Relaxed structures: C17H22B10

Hydrostatic pressure was applied to C17H22B10. The atoms and the lattice relaxed at each pressure.

C17H22B10 (P-1), at 2 GPa, relaxed in r2SCAN+D3(BJ):
{"group": "P-1", "cell": {"a": 6.474, "b": 11.365, "c": 12.012, "alpha": 107.94, "beta": 101.61, "gamma": 101.27}, "sites": [["B", "2i", 0.0425, 0.2978, 0.1369], ["B", "2i", 0.1413, 0.4608, 0.1572], ["B", "2i", 0.1772, 0.3417, 0.0344], ["B", "2i", 0.178, 0.4123, 0.2846], ["B", "2i", 0.232, 0.2182, 0.0859], ["B", "2i", 0.2339, 0.261, 0.2403], ["B", "2i", 0.3909, 0.4826, 0.1205], ["B", "2i", 0.418, 0.554, 0.7771], ["B", "2i", 0.4502, 0.4021, 0.3238], ["B", "2i", 0.4838, 0.2829, 0.2013], ["C", "2i", 0.0164, 0.8696, 0.3931], ["C", "2i", 0.0389, 0.0668, 0.6854], ["C", "2i", 0.0823, 0.2909, 0.5168], ["C", "2i", 0.1301, 0.743, 0.552], ["C", "2i", 0.1502, 0.2272, 0.5966], ["C", "2i", 0.2345, 0.9028, 0.4669], ["C", "2i", 0.2553, 0.09, 0.7502], ["C", "2i", 0.291, 0.8429, 0.5459], ["C", "2i", 0.305, 0.882, 0.141], ["C", "2i", 0.3127, 0.0172, 0.8223], ["C", "2i", 0.3538, 0.8063, 0.2055], ["C", "2i", 0.3701, 0.2519, 0.6614], ["C", "2i", 0.3882, 0.5155, 0.2672], ["C", "2i", 0.4255, 0.1821, 0.736], ["C", "2i", 0.4381, 0.3361, 0.0842], ["C", "2i", 0.4525, 0.6543, 0.3557], ["C", "2i", 0.4728, 0.9697, 0.1253], ["H", "2i", 0.0362, 0.5334, 0.1495], ["H", "2i", 0.0879, 0.0063, 0.3078], ["H", "2i", 0.0976, 0.4554, 0.3625], ["H", "2i", 0.1041, 0.3206, 0.9297], ["H", "2i", 0.1361, 0.8757, 0.102], ["H", "2i", 0.1472, 0.7542, 0.8942], ["H", "2i", 0.1745, 0.6932, 0.6126], ["H", "2i", 0.1823, 0.9477, 0.831], ["H", "2i", 0.1823, 0.1835, 0.2837], ["H", "2i", 0.1875, 0.1127, 0.0146], ["H", "2i", 0.2006, 0.3673, 0.509], ["H", "2i", 0.221, 0.7394, 0.2147], ["H", "2i", 0.2326, 0.4973, 0.7519], ["H", "2i", 0.3041, 0.6855, 0.3489], ["H", "2i", 0.3524, 0.9791, 0.4588], ["H", "2i", 0.3883, 0.7765, 0.7915], ["H", "2i", 0.4286, 0.0273, 0.073], ["H", "2i", 0.4471, 0.564, 0.5734], ["H", "2i", 0.4574, 0.8702, 0.6039], ["H", "2i", 0.461, 0.5627, 0.0849], ["H", "2i", 0.4727, 0.6891, 0.9827], ["H", "2i", 0.499, 0.6534, 0.4475]]}

C17H22B10 (P-1), at 2 GPa, relaxed in r2SCAN+D4:
{"group": "P-1", "cell": {"a": 6.49, "b": 11.376, "c": 12.024, "alpha": 107.94, "beta": 101.63, "gamma": 101.3}, "sites": [["B", "2i", 0.0429, 0.2986, 0.1375], ["B", "2i", 0.1425, 0.4615, 0.1577], ["B", "2i", 0.1772, 0.342, 0.035], ["B", "2i", 0.1793, 0.4129, 0.2849], ["B", "2i", 0.2313, 0.2185, 0.0865], ["B", "2i", 0.2338, 0.2615, 0.2407], ["B", "2i", 0.3914, 0.4825, 0.1209], ["B", "2i", 0.4182, 0.5544, 0.777], ["B", "2i", 0.4505, 0.4022, 0.3239], ["B", "2i", 0.483, 0.2826, 0.2015], ["C", "2i", 0.0165, 0.8699, 0.3929], ["C", "2i", 0.0392, 0.0667, 0.6855], ["C", "2i", 0.0815, 0.291, 0.5175], ["C", "2i", 0.1303, 0.7432, 0.5515], ["C", "2i", 0.1494, 0.2272, 0.597], ["C", "2i", 0.2341, 0.9034, 0.4669], ["C", "2i", 0.2552, 0.0901, 0.75], ["C", "2i", 0.2905, 0.8433, 0.5457], ["C", "2i", 0.3058, 0.8811, 0.1409], ["C", "2i", 0.3131, 0.0176, 0.8222], ["C", "2i", 0.3549, 0.8057, 0.2055], ["C", "2i", 0.3691, 0.252, 0.6616], ["C", "2i", 0.3894, 0.5156, 0.2675], ["C", "2i", 0.4248, 0.1825, 0.7361], ["C", "2i", 0.4373, 0.3359, 0.0846], ["C", "2i", 0.4544, 0.6544, 0.3559], ["C", "2i", 0.4729, 0.969, 0.1253], ["H", "2i", 0.0382, 0.5342, 0.1502], ["H", "2i", 0.087, 0.0065, 0.3078], ["H", "2i", 0.0995, 0.4562, 0.3628], ["H", "2i", 0.1038, 0.321, 0.9305], ["H", "2i", 0.1371, 0.8745, 0.1019], ["H", "2i", 0.1466, 0.7529, 0.8934], ["H", "2i", 0.175, 0.6934, 0.612], ["H", "2i", 0.1818, 0.1842, 0.2841], ["H", "2i", 0.1831, 0.9481, 0.831], ["H", "2i", 0.1863, 0.113, 0.0152], ["H", "2i", 0.1991, 0.3677, 0.51], ["H", "2i", 0.2225, 0.7388, 0.2147], ["H", "2i", 0.2329, 0.4983, 0.7521], ["H", "2i", 0.3066, 0.6858, 0.3497], ["H", "2i", 0.3514, 0.9799, 0.4591], ["H", "2i", 0.39, 0.7771, 0.7914], ["H", "2i", 0.4286, 0.0265, 0.073], ["H", "2i", 0.4468, 0.564, 0.5734], ["H", "2i", 0.4565, 0.8709, 0.6038], ["H", "2i", 0.4617, 0.5622, 0.0851], ["H", "2i", 0.4741, 0.6896, 0.9823], ["H", "2i", 0.4986, 0.3466, 0.5524]]}

C17H22B10 (P-1), at 4 GPa, relaxed in r2SCAN+D3(BJ):
{"group": "P-1", "cell": {"a": 6.346, "b": 11.196, "c": 11.648, "alpha": 108.46, "beta": 101.07, "gamma": 100.77}, "sites": [["B", "2i", 0.032, 0.2989, 0.1376], ["B", "2i", 0.1336, 0.4628, 0.1571], ["B", "2i", 0.168, 0.3397, 0.03], ["B", "2i", 0.1716, 0.415, 0.2885], ["B", "2i", 0.2213, 0.2148, 0.0834], ["B", "2i", 0.2254, 0.2603, 0.2427], ["B", "2i", 0.3854, 0.4807, 0.1167], ["B", "2i", 0.4216, 0.5577, 0.7799], ["B", "2i", 0.4464, 0.4013, 0.3261], ["B", "2i", 0.477, 0.2784, 0.1994], ["C", "2i", 0.0222, 0.8714, 0.3934], ["C", "2i", 0.0344, 0.0638, 0.6865], ["C", "2i", 0.0742, 0.2948, 0.5181], ["C", "2i", 0.1397, 0.7415, 0.5542], ["C", "2i", 0.1441, 0.2286, 0.5979], ["C", "2i", 0.2411, 0.9081, 0.4719], ["C", "2i", 0.2532, 0.089, 0.7539], ["C", "2i", 0.2988, 0.8836, 0.1394], ["C", "2i", 0.2994, 0.8466, 0.5519], ["C", "2i", 0.3143, 0.015, 0.8268], ["C", "2i", 0.3511, 0.8061, 0.2039], ["C", "2i", 0.3669, 0.2526, 0.6626], ["C", "2i", 0.3845, 0.5156, 0.2679], ["C", "2i", 0.4241, 0.1824, 0.7389], ["C", "2i", 0.4311, 0.3308, 0.0785], ["C", "2i", 0.4542, 0.6561, 0.3583], ["C", "2i", 0.467, 0.9719, 0.1219], ["H", "2i", 0.029, 0.538, 0.1504], ["H", "2i", 0.0921, 0.4618, 0.37], ["H", "2i", 0.0926, 0.0122, 0.3087], ["H", "2i", 0.0945, 0.3176, 0.9224], ["H", "2i", 0.1274, 0.8788, 0.1018], ["H", "2i", 0.1602, 0.752, 0.8929], ["H", "2i", 0.1724, 0.1069, 0.0109], ["H", "2i", 0.1733, 0.1828, 0.288], ["H", "2i", 0.1839, 0.944, 0.8362], ["H", "2i", 0.1856, 0.6897, 0.6147], ["H", "2i", 0.192, 0.3748, 0.5132], ["H", "2i", 0.2182, 0.7381, 0.2139], ["H", "2i", 0.2336, 0.502, 0.7551], ["H", "2i", 0.3053, 0.6902, 0.354], ["H", "2i", 0.3558, 0.9894, 0.4673], ["H", "2i", 0.3945, 0.783, 0.7937], ["H", "2i", 0.4197, 0.0304, 0.0694], ["H", "2i", 0.4466, 0.5639, 0.5692], ["H", "2i", 0.4559, 0.5616, 0.0803], ["H", "2i", 0.4664, 0.8766, 0.6136], ["H", "2i", 0.4798, 0.6974, 0.9917], ["H", "2i", 0.4959, 0.3436, 0.5471]]}

C17H22B10 (P-1), at 4 GPa, relaxed in rVV10:
{"group": "P-1", "cell": {"a": 6.346, "b": 11.256, "c": 11.705, "alpha": 108.08, "beta": 100.91, "gamma": 100.91}, "sites": [["B", "2i", 0.0297, 0.2983, 0.1361], ["B", "2i", 0.131, 0.4621, 0.1557], ["B", "2i", "1/6", 0.4133, 0.2866], ["B", "2i", 0.1685, 0.3405, 0.0297], ["B", "2i", 0.2215, 0.2155, 0.0832], ["B", "2i", 0.2224, 0.2596, 0.2414], ["B", "2i", 0.3854, 0.4813, 0.1167], ["B", "2i", 0.4219, 0.5572, 0.7795], ["B", "2i", 0.4427, 0.4003, 0.3251], ["B", "2i", 0.4767, 0.279, 0.1998], ["C", "2i", 0.023, 0.8717, 0.3942], ["C", "2i", 0.0329, 0.0629, 0.6857], ["C", "2i", 0.0745, 0.2961, 0.5183], ["C", "2i", 0.1402, 0.7401, 0.5543], ["C", "2i", 0.1445, 0.2292, 0.5979], ["C", "2i", 0.2421, 0.9086, 0.4732], ["C", "2i", 0.2524, 0.0883, 0.7538], ["C", "2i", 0.2983, 0.8849, 0.1389], ["C", "2i", 0.3008, 0.8461, 0.5528], ["C", "2i", 0.3125, 0.0136, 0.8267], ["C", "2i", 0.3496, 0.8063, 0.2028], ["C", "2i", 0.3683, 0.253, 0.663], ["C", "2i", 0.3817, 0.5152, 0.2673], ["C", "2i", 0.4249, 0.1823, 0.7394], ["C", "2i", 0.433, 0.3321, 0.0789], ["C", "2i", 0.4508, 0.6551, 0.3576], ["C", "2i", 0.468, 0.9738, 0.1221], ["H", "2i", 0.0249, 0.5366, 0.148], ["H", "2i", 0.0843, 0.4585, 0.367], ["H", "2i", 0.0952, 0.0137, 0.3099], ["H", "2i", 0.0958, 0.3195, 0.9224], ["H", "2i", 0.126, 0.8805, 0.1015], ["H", "2i", 0.1631, 0.7531, 0.8951], ["H", "2i", 0.1691, 0.1816, 0.2864], ["H", "2i", 0.1736, 0.1081, 0.0111], ["H", "2i", 0.1809, 0.9425, 0.8361], ["H", "2i", 0.1862, 0.6876, 0.6145], ["H", "2i", 0.1928, 0.3769, 0.5137], ["H", "2i", 0.2152, 0.7377, 0.2124], ["H", "2i", 0.2331, 0.5011, 0.754], ["H", "2i", 0.3012, 0.6895, 0.3532], ["H", "2i", 0.3572, 0.9908, 0.4694], ["H", "2i", 0.3935, 0.7816, 0.7922], ["H", "2i", 0.4208, 0.0328, 0.0697], ["H", "2i", 0.452, 0.5661, 0.5703], ["H", "2i", 0.4567, 0.5627, 0.0807], ["H", "2i", 0.4683, 0.8761, 0.6147], ["H", "2i", 0.4752, 0.6949, 0.9904], ["H", "2i", 0.4998, 0.6544, 0.4521]]}

C17H22B10 (P-1), at 6 GPa, relaxed in r2SCAN+D3(BJ):
{"group": "P-1", "cell": {"a": 6.261, "b": 11.082, "c": 11.417, "alpha": 108.79, "beta": 100.83, "gamma": 100.46}, "sites": [["B", "2i", 0.0251, 0.2985, 0.1375], ["B", "2i", 0.1278, 0.4633, 0.1568], ["B", "2i", 0.1619, 0.338, 0.0267], ["B", "2i", 0.1667, 0.4161, 0.2911], ["B", "2i", 0.2152, 0.2121, 0.0813], ["B", "2i", 0.221, 0.2593, 0.2439], ["B", "2i", 0.3814, 0.4798, 0.1142], ["B", "2i", 0.4229, 0.5593, 0.7815], ["B", "2i", 0.4445, 0.4009, 0.3275], ["B", "2i", 0.474, 0.2759, 0.1981], ["C", "2i", 0.0265, 0.8725, 0.3945], ["C", "2i", 0.0309, 0.0619, 0.6866], ["C", "2i", 0.0693, 0.2968, 0.5178], ["C", "2i", 0.1403, 0.2295, 0.5982], ["C", "2i", 0.1457, 0.7407, 0.5568], ["C", "2i", 0.2459, 0.9109, 0.4757], ["C", "2i", 0.2517, 0.0882, 0.756], ["C", "2i", 0.2955, 0.8854, 0.1383], ["C", "2i", 0.3057, 0.8485, 0.5567], ["C", "2i", 0.3146, 0.0136, 0.8297], ["C", "2i", 0.3491, 0.8066, 0.2027], ["C", "2i", 0.3655, 0.253, 0.6632], ["C", "2i", 0.3816, 0.5156, 0.2686], ["C", "2i", 0.4237, 0.1823, 0.7406], ["C", "2i", 0.4274, 0.3278, 0.0746], ["C", "2i", 0.4538, 0.6574, 0.3601], ["C", "2i", 0.4641, 0.9735, 0.1196], ["H", "2i", 0.0228, 0.5401, 0.1505], ["H", "2i", 0.0875, 0.4651, 0.3747], ["H", "2i", 0.0882, 0.3152, 0.917], ["H", "2i", 0.0966, 0.0159, 0.31], ["H", "2i", 0.1223, 0.882, 0.102], ["H", "2i", 0.1636, 0.1026, 0.0083], ["H", "2i", 0.1687, 0.7524, 0.8931], ["H", "2i", 0.1693, 0.1816, 0.2904], ["H", "2i", 0.184, 0.9419, 0.8396], ["H", "2i", 0.1877, 0.3786, 0.5143], ["H", "2i", 0.1922, 0.6878, 0.6177], ["H", "2i", 0.2163, 0.7381, 0.2139], ["H", "2i", 0.2333, 0.5035, 0.7567], ["H", "2i", 0.3045, 0.6934, 0.3566], ["H", "2i", 0.3584, 0.9951, 0.4729], ["H", "2i", 0.3962, 0.7862, 0.7949], ["H", "2i", 0.4142, 0.0324, 0.0666], ["H", "2i", 0.445, 0.5636, 0.5666], ["H", "2i", 0.4511, 0.5616, 0.0774], ["H", "2i", 0.4737, 0.8798, 0.6204], ["H", "2i", 0.4833, 0.7021, 0.9977], ["H", "2i", 0.4943, 0.3417, 0.5434]]}

C17H22B10 (P-1), at 6 GPa, relaxed in r2SCAN+D4:
{"group": "P-1", "cell": {"a": 6.274, "b": 11.087, "c": 11.427, "alpha": 108.77, "beta": 100.88, "gamma": 100.5}, "sites": [["B", "2i", 0.0261, 0.2988, 0.1381], ["B", "2i", 0.1288, 0.4636, 0.1573], ["B", "2i", 0.1616, 0.3381, 0.027], ["B", "2i", 0.1684, 0.4164, 0.2915], ["B", "2i", 0.2151, 0.2123, 0.0815], ["B", "2i", 0.222, 0.2596, 0.2442], ["B", "2i", 0.3813, 0.4799, 0.1143], ["B", "2i", 0.423, 0.5594, 0.7817], ["B", "2i", 0.4457, 0.401, 0.3276], ["B", "2i", 0.4741, 0.2759, 0.198], ["C", "2i", 0.0264, 0.8725, 0.394], ["C", "2i", 0.0314, 0.062, 0.687], ["C", "2i", 0.069, 0.2962, 0.5178], ["C", "2i", 0.14, 0.2291, 0.5981], ["C", "2i", 0.1458, 0.7413, 0.5568], ["C", "2i", 0.2458, 0.911, 0.4751], ["C", "2i", 0.2519, 0.0882, 0.7559], ["C", "2i", 0.2959, 0.8853, 0.1388], ["C", "2i", 0.3055, 0.8487, 0.5562], ["C", "2i", 0.315, 0.0136, 0.8294], ["C", "2i", 0.3498, 0.8066, 0.2032], ["C", "2i", 0.3648, 0.2527, 0.663], ["C", "2i", 0.3826, 0.5158, 0.2687], ["C", "2i", 0.4233, 0.182, 0.7402], ["C", "2i", 0.4266, 0.3279, 0.0747], ["C", "2i", 0.4554, 0.6575, 0.3605], ["C", "2i", 0.4641, 0.9734, 0.12], ["H", "2i", 0.0241, 0.5404, 0.1512], ["H", "2i", 0.0873, 0.3155, 0.9174], ["H", "2i", 0.0897, 0.4653, 0.3752], ["H", "2i", 0.0958, 0.0158, 0.3094], ["H", "2i", 0.123, 0.8817, 0.1025], ["H", "2i", 0.1633, 0.1028, 0.0085], ["H", "2i", 0.1675, 0.7518, 0.8922], ["H", "2i", 0.1706, 0.1818, 0.2907], ["H", "2i", 0.1846, 0.9418, 0.8394], ["H", "2i", 0.1871, 0.378, 0.5141], ["H", "2i", 0.1924, 0.6887, 0.6178], ["H", "2i", 0.2173, 0.7381, 0.2144], ["H", "2i", 0.2336, 0.5037, 0.7572], ["H", "2i", 0.3065, 0.6936, 0.3572], ["H", "2i", 0.3585, 0.9947, 0.4719], ["H", "2i", 0.3966, 0.7863, 0.7954], ["H", "2i", 0.4142, 0.0321, 0.067], ["H", "2i", 0.4435, 0.5635, 0.5666], ["H", "2i", 0.4505, 0.5615, 0.0772], ["H", "2i", 0.4735, 0.8799, 0.6196], ["H", "2i", 0.4848, 0.702, 0.9978], ["H", "2i", 0.4922, 0.3415, 0.543]]}
